Relaxed structures: SrVSi2O7

In SrVSi2O7, one O atom in 28 (site 4 of 4) was replaced by N, P or S. All runs used one cell of 44 atoms, in which the atoms and the lattice relaxed.

SrVSi2O7 (Cmcm), spin-polarized, relaxed in r2SCAN:
{"group": "Cmcm", "cell": {"a": 5.308, "b": 14.602, "c": 7.031}, "sites": [["O", "4a", 0, 0, 0], ["O", "4c", 0, 0.1383, 0.25], ["O", "4c", 0, 0.4981, 0.75], ["O", "16h", 0.2476, 0.3463, 0.0621], ["Si", "8f", 0, 0.1086, 0.0236], ["Sr", "4c", 0, 0.2955, 0.75], ["V", "4c", 0, 0.3921, 0.25]]}

SrVSi2O7 (Cmcm), spin-polarized, relaxed in PBEsol:
{"group": "Cmcm", "cell": {"a": 5.303, "b": 14.585, "c": 7.022}, "sites": [["O", "4a", 0, 0, 0], ["O", "4c", 0, 0.1398, 0.75], ["O", "4c", 0, 0.499, 0.25], ["O", "16h", 0.246, 0.3452, 0.5624], ["Si", "8f", 0, 0.1091, 0.5228], ["Sr", "4c", 0, 0.2955, 0.25], ["V", "4c", 0, 0.391, 0.75]]}

SrVSi2O7 (started in Cmcm), spin-polarized, relaxed in HSE06:
{"group": "P2_1/m", "cell": {"a": 5.308, "b": 7.032, "c": 7.825, "beta": 109.82}, "sites": [["O", "2a", 0, 0, 0], ["O", "2e", 0.137, 0.75, 0.2738], ["O", "2e", 0.4996, 0.75, 0.9983], ["O", "4f", 0.0988, 0.5617, 0.6942], ["O", "4f", 0.4047, 0.0617, 0.3058], ["Si", "4f", 0.1078, 0.5237, 0.2154], ["Sr", "2e", 0.2944, 0.25, 0.5888], ["V", "2e", 0.3915, 0.75, 0.7831]]}

N substituting for O (site 4 of 4) in SrVSi2O7 (Cmcm), 1 in 28, spin-polarized, relaxed in r2SCAN:
44
Lattice="2.6404 -7.3283 -0.0089 5.2989 0.0151 7.0225 -5.3067 -0.0009 7.0284" pbc="T T T"
O 2.657 -5.303 1.743
O -1.343 -2.291 3.07
O 1.337 -2.251 3.079
Si 2.642 -5.76 3.335
O -0.047 -0.024 3.447
Si -0.014 -1.6 3.666
O 1.289 -5.099 3.919
N 4.008 -5.079 4.057
O 5.211 -7.241 5.194
V 5.221 -5.639 5.189
V 0.01 -5.758 5.263
Sr -2.663 -2.991 5.282
Sr 2.64 -3.009 5.254
O -0.013 -2.008 5.265
O -2.635 -0.033 5.281
O -1.299 -5.085 6.59
O 1.362 -5.078 6.552
O 6.622 -4.983 6.558
O 4.059 -5.118 6.686
Si 5.279 -1.545 6.848
Si -0.012 -1.593 6.861
O 7.885 -7.282 6.966
O 0.009 -0.009 7.047
Si 2.669 -5.754 7.207
Si -2.67 -5.712 7.168
O 3.946 -2.225 7.442
O 1.32 -2.271 7.458
O -3.984 -2.198 7.468
O -1.358 -2.244 7.458
O -0.013 -7.28 8.776
O 2.609 -5.305 8.793
Sr -0.001 -4.338 8.781
Sr 5.318 -4.291 8.783
V -2.663 -1.557 8.783
V 2.635 -1.596 8.779
O 2.623 0.005 8.79
O 1.323 -2.272 10.104
O -1.355 -2.229 10.096
Si 2.66 -5.751 10.378
O 0.011 -0.006 10.538
Si -0.009 -1.592 10.7
O 1.334 -5.088 11.012
O 3.993 -5.082 10.97
O -0.016 -2.009 12.293

N substituting for O (site 4 of 4) in SrVSi2O7 (Cmcm), 1 in 28, spin-polarized, relaxed in PBEsol:
44
Lattice="2.6359 -7.3223 -0.0088 5.2945 0.0166 7.0129 -5.3017 -0.0023 7.0183" pbc="T T T"
O 2.648 -5.278 1.74
O -1.343 -2.306 3.057
O 1.35 -2.263 3.077
Si 2.64 -5.744 3.338
O -0.047 -0.023 3.442
Si -0.012 -1.605 3.656
O 1.267 -5.088 3.91
N 3.996 -5.045 4.058
O 5.206 -7.22 5.185
V 5.22 -5.617 5.192
Sr 2.645 -3.012 5.24
V 0.011 -5.728 5.253
Sr -2.662 -2.992 5.274
O -0.015 -2.031 5.257
O -2.631 -0.008 5.271
O 1.358 -5.065 6.528
O 6.615 -4.956 6.54
O -1.283 -5.069 6.582
O 4.069 -5.104 6.687
Si 5.271 -1.549 6.843
Si -0.014 -1.605 6.857
O 7.872 -7.273 6.951
O 0.012 -0.014 7.038
Si -2.666 -5.7 7.152
Si 2.668 -5.746 7.192
O -1.374 -2.256 7.444
O 3.929 -2.238 7.427
O 1.321 -2.294 7.456
O -3.977 -2.21 7.465
O -0.017 -7.285 8.764
O 2.598 -5.281 8.78
Sr -0.007 -4.341 8.788
Sr 5.316 -4.281 8.77
V -2.661 -1.569 8.77
V 2.632 -1.615 8.765
O 2.617 -0.014 8.774
O 1.337 -2.285 10.094
O -1.356 -2.239 10.073
Si 2.654 -5.737 10.369
O 0.016 -0.004 10.528
Si -0.005 -1.598 10.679
O 1.32 -5.067 10.993
O 3.99 -5.057 10.963
O -0.014 -2.03 12.275

N substituting for O (site 4 of 4) in SrVSi2O7 (Cmcm), 1 in 28, spin-polarized, relaxed in HSE06:
44
Lattice="2.6408 -7.3935 -0.0083 5.2943 0.0127 7.0188 -5.3076 -0.0015 7.0288" pbc="T T T"
O 2.674 -5.374 1.745
O -1.336 -2.297 3.069
O 1.336 -2.26 3.083
Si 2.645 -5.824 3.336
O -0.039 -0.024 3.457
Si -0.013 -1.601 3.668
O 1.292 -5.156 3.906
N 4.005 -5.129 4.066
O 5.202 -7.256 5.188
V 5.214 -5.678 5.187
O 0.004 -7.387 5.269
V 0.009 -5.803 5.256
Sr 2.638 -3.067 5.25
Sr -2.666 -3.038 5.284
O -0.014 -2.01 5.264
O 1.369 -5.136 6.543
O -1.301 -5.143 6.588
O 6.623 -5.041 6.563
O 4.056 -5.178 6.694
Si 5.272 -1.548 6.844
Si -0.016 -1.597 6.858
O 7.881 -7.349 6.963
O 0.008 -0.012 7.042
Si -2.667 -5.777 7.169
Si 2.666 -5.821 7.205
O 3.941 -2.234 7.433
O -1.361 -2.252 7.451
O 1.309 -2.284 7.458
O -3.993 -2.208 7.469
O -0.016 -7.389 8.778
O 2.589 -5.379 8.791
Sr -0.003 -4.359 8.779
Sr 5.317 -4.313 8.78
V -2.666 -1.581 8.782
V 2.63 -1.62 8.776
O 2.619 -0.039 8.785
O 1.318 -2.28 10.108
O -1.352 -2.242 10.093
Si 2.65 -5.818 10.376
O 0 -0.008 10.539
Si -0.013 -1.595 10.699
O 1.331 -5.145 11.015
O 3.984 -5.143 10.957
O -0.021 -2.01 12.291

P substituting for O (site 4 of 4) in SrVSi2O7 (Cmcm), 1 in 28, spin-polarized, relaxed in r2SCAN:
44
Lattice="2.7743 -7.5584 0.0449 5.419 -0.0909 7.1084 -5.3037 0.0455 7.0213" pbc="T T T"
O 3.039 -5.558 1.8
O -1.374 -2.313 3.081
O 1.296 -2.253 3.077
Si 2.808 -5.973 3.379
O 2.708 -7.566 3.515
Si -0.056 -1.59 3.669
O 1.431 -5.259 3.839
P 4.454 -4.937 4.28
V 0.189 -5.887 5.2
O 0.174 -7.479 5.251
Sr -2.691 -3.158 5.264
Sr 2.611 -2.784 5.29
O -0.028 -1.986 5.273
O 2.633 -0.146 5.466
V 5.628 -6.119 5.716
O -1.175 -5.235 6.505
O 1.626 -5.24 6.548
Si 5.39 -1.664 6.889
Si -0.048 -1.601 6.882
O 6.873 -5.314 6.969
O 4.335 -5.627 7.113
O -0.144 -0.035 7.131
Si -2.447 -5.909 7.244
Si 2.793 -6.011 7.38
O -1.36 -2.355 7.45
O -4.008 -2.225 7.406
O 4.042 -2.356 7.469
O 1.312 -2.266 7.459
Sr 0.173 -4.373 8.533
O 0.092 -7.55 8.745
V 2.722 -1.762 8.83
V -2.664 -1.584 8.757
Sr 5.527 -4.396 8.931
O 2.8 -0.182 8.875
O 2.524 -5.552 8.968
O 1.365 -2.508 10.117
O -1.351 -2.137 10.118
O 0.296 -0.121 10.37
Si 2.926 -6.092 10.499
Si 0.086 -1.677 10.683
O 4.318 -5.378 10.91
O 1.845 -5.619 11.573
O 0.091 -1.947 12.305
O 2.866 -7.582 14.151

P substituting for O (site 4 of 4) in SrVSi2O7 (Cmcm), 1 in 28, spin-polarized, relaxed in PBEsol:
44
Lattice="2.7682 -7.5595 0.044 5.412 -0.0883 7.0902 -5.2909 0.0467 6.9988" pbc="T T T"
O 3.072 -5.541 1.801
O -1.379 -2.315 3.069
O 1.301 -2.255 3.054
Si 2.838 -5.944 3.398
O 2.707 -7.55 3.52
Si -0.054 -1.58 3.651
O 1.42 -5.243 3.82
P 4.476 -4.891 4.276
O 0.177 -7.425 5.218
V 0.192 -5.838 5.17
Sr -2.685 -3.196 5.246
Sr 2.618 -2.765 5.269
O -0.02 -2.013 5.253
O 2.619 -0.154 5.459
V 5.615 -6.125 5.728
O -1.173 -5.213 6.463
O 1.597 -5.23 6.515
Si 5.388 -1.669 6.877
Si -0.044 -1.607 6.862
O 6.849 -5.308 6.984
O 4.323 -5.621 7.11
O -0.164 -0.034 7.097
Si -2.437 -5.904 7.225
Si 2.771 -6.006 7.352
O -1.361 -2.375 7.425
O 1.323 -2.274 7.442
O -3.983 -2.248 7.377
O 4.036 -2.37 7.454
Sr 0.159 -4.368 8.51
V -2.655 -1.61 8.721
O -2.673 -0.02 8.652
V 2.722 -1.784 8.802
O 2.797 -0.204 8.847
O 2.478 -5.543 8.944
Sr 5.518 -4.384 8.906
O 1.38 -2.524 10.081
O -1.355 -2.14 10.078
O 0.312 -0.123 10.322
Si 2.913 -6.091 10.471
Si 0.094 -1.685 10.64
O 4.311 -5.355 10.867
O 1.853 -5.626 11.579
O 0.098 -1.953 12.266
O 2.88 -7.582 14.121

S substituting for O (site 4 of 4) in SrVSi2O7 (Cmcm), 1 in 28, spin-polarized, relaxed in r2SCAN:
44
Lattice="2.791 -7.502 0.0522 5.4296 -0.1053 7.1158 -5.3165 0.0458 7.0303" pbc="T T T"
O 3.042 -5.544 1.809
O -1.377 -2.259 3.096
O 1.303 -2.245 3.086
Si 2.777 -5.918 3.378
O 2.77 -7.494 3.616
Si -0.04 -1.587 3.697
O 1.415 -5.21 3.84
S 4.399 -4.933 4.201
V 0.172 -5.854 5.219
O 0.161 -7.449 5.258
Sr -2.684 -3.1 5.278
Sr 2.629 -2.836 5.312
O -0.016 -2.014 5.294
O 2.756 -0.222 5.491
V 5.68 -6.122 5.703
O -1.16 -5.2 6.54
O 1.613 -5.212 6.555
Si 5.408 -1.7 6.904
Si -0.028 -1.611 6.901
O 4.326 -5.513 7.019
O 6.909 -5.317 6.971
O -0.106 -0.04 7.123
Si -2.439 -5.877 7.258
Si 2.82 -5.954 7.354
O -4.009 -2.235 7.429
O 4.057 -2.364 7.506
O -1.348 -2.342 7.479
O 1.332 -2.272 7.481
Sr 0.199 -4.379 8.583
O 0.12 -7.493 8.777
V 2.729 -1.735 8.849
V -2.661 -1.586 8.781
Sr 5.514 -4.407 8.918
O 2.791 -0.149 8.882
O 2.596 -5.504 8.95
O 1.365 -2.454 10.131
O -1.352 -2.144 10.142
Si 2.911 -6.001 10.513
O 0.234 -0.092 10.477
Si 0.073 -1.664 10.72
O 4.308 -5.32 10.959
O 1.763 -5.443 11.471
O 0.088 -2.025 12.332
O 0.122 -0.06 14.105

S substituting for O (site 4 of 4) in SrVSi2O7 (Cmcm), 1 in 28, spin-polarized, relaxed in PBEsol:
44
Lattice="2.7834 -7.5029 0.058 5.4231 -0.1078 7.1021 -5.303 0.0398 7.0113" pbc="T T T"
O 3.101 -5.533 1.812
O -1.384 -2.271 3.09
O 1.306 -2.257 3.072
Si 2.795 -5.905 3.384
O 2.767 -7.489 3.619
Si -0.04 -1.587 3.682
O 1.42 -5.184 3.819
S 4.427 -4.923 4.213
O 0.165 -7.42 5.233
V 0.173 -5.826 5.191
Sr -2.667 -3.119 5.268
Sr 2.63 -2.83 5.298
O -0.009 -2.036 5.279
O 2.742 -0.221 5.492
V 5.664 -6.122 5.726
O -1.166 -5.177 6.496
O 1.595 -5.189 6.53
Si 5.406 -1.711 6.895
Si -0.025 -1.614 6.886
O 4.315 -5.506 7.032
O 6.875 -5.328 7.011
O -0.125 -0.036 7.094
Si -2.426 -5.88 7.241
Si 2.794 -5.946 7.342
O -3.984 -2.264 7.404
O -1.347 -2.363 7.458
O 4.048 -2.38 7.494
O 1.342 -2.277 7.464
Sr 0.183 -4.365 8.55
O -2.659 -0.022 8.701
V 2.728 -1.757 8.83
V -2.653 -1.616 8.755
O 2.536 -5.499 8.943
Sr 5.497 -4.39 8.91
O 2.788 -0.172 8.868
O 1.375 -2.486 10.102
O -1.356 -2.182 10.114
O 0.232 -0.109 10.435
Si 2.898 -6.012 10.5
Si 0.077 -1.688 10.685
O 4.311 -5.32 10.909
O 1.781 -5.456 11.512
O 0.093 -2.052 12.301
O 0.146 -0.072 14.074

S substituting for O (site 4 of 4) in SrVSi2O7 (Cmcm), 1 in 28, spin-polarized, relaxed in HSE06:
44
Lattice="2.7724 -7.5675 0.0669 5.4328 -0.1055 7.1172 -5.3103 0.0216 7.0242" pbc="T T T"
O 3.056 -5.625 1.822
O -1.368 -2.272 3.105
O 1.304 -2.268 3.078
Si 2.766 -5.992 3.386
O 2.772 -7.569 3.627
Si -0.029 -1.596 3.694
O 1.395 -5.295 3.83
S 4.371 -4.974 4.215
V 0.154 -5.909 5.218
O 0.144 -7.484 5.26
Sr -2.667 -3.18 5.273
Sr 2.653 -2.823 5.313
O 0.012 -2.019 5.289
O 2.756 -0.182 5.497
V 5.654 -6.165 5.73
O -1.189 -5.27 6.539
O 1.583 -5.287 6.568
Si 5.422 -1.71 6.905
Si -0.014 -1.621 6.895
O 4.291 -5.568 7.045
O 6.886 -5.411 7.013
O -5.274 0.01 6.984
O -0.099 -0.051 7.118
Si -2.445 -5.977 7.268
Si 2.787 -6.027 7.37
O -3.996 -2.288 7.408
O -1.329 -2.368 7.461
O 4.072 -2.366 7.513
O 1.342 -2.285 7.48
Sr 0.174 -4.395 8.578
O -2.669 -0.069 8.716
V -2.652 -1.643 8.767
Sr 5.495 -4.443 8.935
V 2.738 -1.759 8.855
O 2.789 -0.192 8.89
O 2.541 -5.595 8.968
O 1.374 -2.467 10.133
O -1.332 -2.179 10.129
Si 2.882 -6.079 10.529
O 0.226 -0.105 10.494
Si 0.081 -1.681 10.718
O 4.281 -5.385 10.954
O 1.75 -5.513 11.504
O 0.081 -2.053 12.327
